Relaxed structures: Cs2SnZn2Te4

One point defect at a time was put into Cs2SnZn2Te4: Zn vacancy; Cs vacancy; Sn interstitial. The perfect cell has 27 atoms. Its lattice was held, and the atoms relaxed.

Cs2SnZn2Te4 (P-1), relaxed in PBEsol:
{"group": "P-1", "cell": {"a": 4.48, "b": 8.677, "c": 8.78, "alpha": 108.38, "beta": 90.0, "gamma": 104.96}, "sites": [["Cs", "2i", 0.1323, 0.2641, 0.5515], ["Sn", "1a", 0, 0, 0], ["Te", "2i", 0.2001, 0.4004, 0.1573], ["Te", "2i", 0.4798, 0.9597, 0.2387], ["Zn", "2i", 0.3299, 0.6596, 0.0289]]}

A neutral Zn vacancy in Cs2SnZn2Te4 (P-1), 27-atom cell, relaxed in PBEsol:
26
Lattice="-2.8687 -4.48 8.2978 5.5138 2.24 8.3006 -8.3825 6.7199 -0.0028" pbc="T T T"
Te -1.031 2.209 1.883
Cs -3.516 4.536 3.634
Cs -3.561 -0.023 3.723
Cs 0.609 0.016 4.579
Te -1.928 2.256 6.389
Te -1.832 -2.223 6.456
Te -5.735 -0.13 6.942
Te 2.576 2.231 6.948
Te -5.723 4.615 6.921
Zn -8.14 0.062 8.102
Zn 0.083 2.244 8.073
Zn -8.131 4.422 8.087
Sn -3.052 0.127 8.349
Sn -11.163 2.22 8.326
Sn -3.037 4.389 8.343
Zn 2.515 0.039 8.46
Zn 2.503 4.426 8.453
Te 0.026 -0.002 9.587
Te -8.476 2.249 9.606
Te 0.025 4.48 9.603
Te -3.906 6.722 10.209
Te -3.778 2.266 10.299
Cs -6.372 4.446 12.004
Cs -2.193 -0.035 12.838
Cs -2.128 4.487 12.956
Te -4.67 2.21 14.728

A neutral Cs vacancy in Cs2SnZn2Te4 (P-1), 27-atom cell, relaxed in PBEsol:
26
Lattice="-2.8687 -4.48 8.2978 5.5138 2.24 8.3006 -8.3825 6.7199 -0.0028" pbc="T T T"
Sn -0.005 0.015 0.032
Zn -2.94 2.228 0.207
Te -1.009 2.265 1.946
Cs -3.363 0.006 3.745
Cs -3.592 4.512 3.732
Te -1.878 -2.26 6.376
Te -1.866 2.233 6.365
Te -5.756 0.005 6.959
Te 2.619 2.222 6.994
Te -5.765 4.492 6.969
Zn 0.107 2.218 8.048
Zn -8.279 4.493 8.049
Sn -2.881 -0.004 8.299
Sn -2.885 4.469 8.291
Zn 2.561 -0.014 8.531
Zn -5.835 2.265 8.503
Te 0.025 0.004 9.615
Te -8.355 2.245 9.592
Te 0.04 4.473 9.597
Te -3.904 2.25 10.264
Te -3.885 6.727 10.25
Cs -6.467 4.452 12.047
Cs -2.211 -0.114 12.875
Cs -2.217 4.586 12.858
Te -4.711 2.222 14.647
Zn -2.763 2.249 16.371

A neutral Sn interstitial in Cs2SnZn2Te4 (P-1), 27-atom cell, relaxed in PBEsol:
28
Lattice="-2.8687 -4.48 8.2978 5.5138 2.24 8.3006 -8.3825 6.7199 -0.0028" pbc="T T T"
Zn -2.794 2.256 0.024
Te -1.082 2.317 2.03
Cs -3.43 0.173 3.795
Cs -3.445 4.398 4.059
Cs 0.624 -0.127 4.723
Te -2.097 -2.271 6.082
Te -1.726 2.239 6.34
Te 2.711 2.179 6.946
Te -5.709 0.093 6.966
Te -6.051 4.419 7.294
Zn -0.287 -2.281 7.887
Zn 0.216 2.392 8.022
Sn -2.751 0.126 8.256
Sn -2.866 4.489 8.404
Zn 2.396 0.027 8.682
Zn -5.97 2.15 8.77
Te 0.122 4.524 9.534
Te 0.037 0.539 9.88
Te -8.316 1.606 9.977
Te -3.901 6.751 10.244
Sn -1.041 -2.314 10.338
Te -3.836 2.198 10.277
Cs -6.277 4.418 11.93
Cs -2.212 4.54 12.814
Cs -2.15 0.076 12.999
Te -4.691 2.301 14.597
Zn -2.723 2.158 16.255
Sn -5.68 4.384 16.529
